Relaxed structures: Co3Ni4Ge4

Biaxial strain was applied to Co3Ni4Ge4 in the (11-20) plane. Positive strain is tensile. The atoms and the rest of the lattice relaxed, so that the only stress is the imposed one.

Co3Ni4Ge4 (P3m1), -1% biaxial strain in the (11-20) plane, relaxed in PBEsol:
{"group": "Cm", "cell": {"a": 6.721, "b": 3.957, "c": 9.717, "beta": 90.0}, "sites": [["Co", "2a", 0.0012, 0, 0.8766], ["Co", "2a", 0.1634, 0.5, 0.5044], ["Co", "2a", 0.3341, 0, 0.244], ["Ge", "2a", 0.1691, 0.5, 0.2459], ["Ge", "2a", 0.1699, 0.5, 0.7672], ["Ge", "2a", 0.3284, 0, 0.4951], ["Ge", "2a", 0.3358, 0, 0.9994], ["Ni", "2a", 0.3349, 0, 0.7481], ["Ni", "2a", 0.4984, 0.5, 0.3731], ["Ni", "2a", 0.4989, 0.5, 0.6256], ["Ni", "2a", 0.4994, 0.5, 0.1205]]}

Co3Ni4Ge4 (P3m1), -0.5% biaxial strain in the (11-20) plane, relaxed in PBEsol:
{"group": "Cm", "cell": {"a": 6.755, "b": 3.939, "c": 9.766, "beta": 90.0}, "sites": [["Co", "2a", 0.0005, 0, 0.8768], ["Co", "2a", 0.165, 0.5, 0.5041], ["Co", "2a", 0.3337, 0, 0.2438], ["Ge", "2a", 0.1679, 0.5, 0.2465], ["Ge", "2a", 0.1683, 0.5, 0.7664], ["Ge", "2a", 0.3308, 0, 0.4952], ["Ge", "2a", 0.3345, 0, 0.9996], ["Ni", "2a", 0.3341, 0, 0.7485], ["Ni", "2a", 0.4992, 0.5, 0.373], ["Ni", "2a", 0.4994, 0.5, 0.6257], ["Ni", "2a", 0.4997, 0.5, 0.1204]]}

Co3Ni4Ge4 (P3m1), +0.5% biaxial strain in the (11-20) plane, relaxed in PBEsol:
{"group": "Cm", "cell": {"a": 6.823, "b": 3.901, "c": 9.864, "beta": 90.0}, "sites": [["Co", "2a", 0.0003, 0, 0.123], ["Co", "2a", 0.1672, 0.5, 0.7565], ["Co", "2a", 0.3317, 0, 0.4964], ["Ge", "2a", 0.1642, 0.5, 0.5047], ["Ge", "2a", 0.1678, 0.5, 0.0002], ["Ge", "2a", 0.3347, 0, 0.7523], ["Ge", "2a", 0.3349, 0, 0.2352], ["Ni", "2a", 0.1673, 0.5, 0.2507], ["Ni", "2a", 0.4994, 0.5, 0.6272], ["Ni", "2a", 0.4995, 0.5, 0.374], ["Ni", "2a", 0.4997, 0.5, 0.8799]]}

Co3Ni4Ge4 (P3m1), +1% biaxial strain in the (11-20) plane, relaxed in PBEsol:
{"group": "Cm", "cell": {"a": 6.857, "b": 3.882, "c": 9.913, "beta": 90.0}, "sites": [["Co", "2a", 0.0005, 0, 0.1228], ["Co", "2a", 0.1677, 0.5, 0.7567], ["Co", "2a", 0.3302, 0, 0.4967], ["Ge", "2a", 0.1617, 0.5, 0.5046], ["Ge", "2a", 0.1688, 0.5, 0], ["Ge", "2a", 0.3361, 0, 0.7517], ["Ge", "2a", 0.3365, 0, 0.236], ["Ni", "2a", 0.168, 0.5, 0.2503], ["Ni", "2a", 0.4988, 0.5, 0.6273], ["Ni", "2a", 0.499, 0.5, 0.3739], ["Ni", "2a", 0.4993, 0.5, 0.88]]}

Co3Ni4Ge4 (P3m1), +1% biaxial strain in the (11-20) plane, other dimensions held, relaxed in PBEsol:
{"group": "Cm", "cell": {"a": 6.857, "b": 3.92, "c": 9.913, "beta": 90.0}, "sites": [["Co", "2a", 0.0002, 0, 0.1229], ["Co", "2a", 0.1672, 0.5, 0.7568], ["Co", "2a", 0.3317, 0, 0.4968], ["Ge", "2a", 0.1641, 0.5, 0.5044], ["Ge", "2a", 0.1677, 0.5, 0.0001], ["Ge", "2a", 0.3348, 0, 0.7514], ["Ge", "2a", 0.335, 0, 0.2367], ["Ni", "2a", 0.1674, 0.5, 0.2498], ["Ni", "2a", 0.4994, 0.5, 0.6273], ["Ni", "2a", 0.4995, 0.5, 0.374], ["Ni", "2a", 0.4997, 0.5, 0.8798]]}
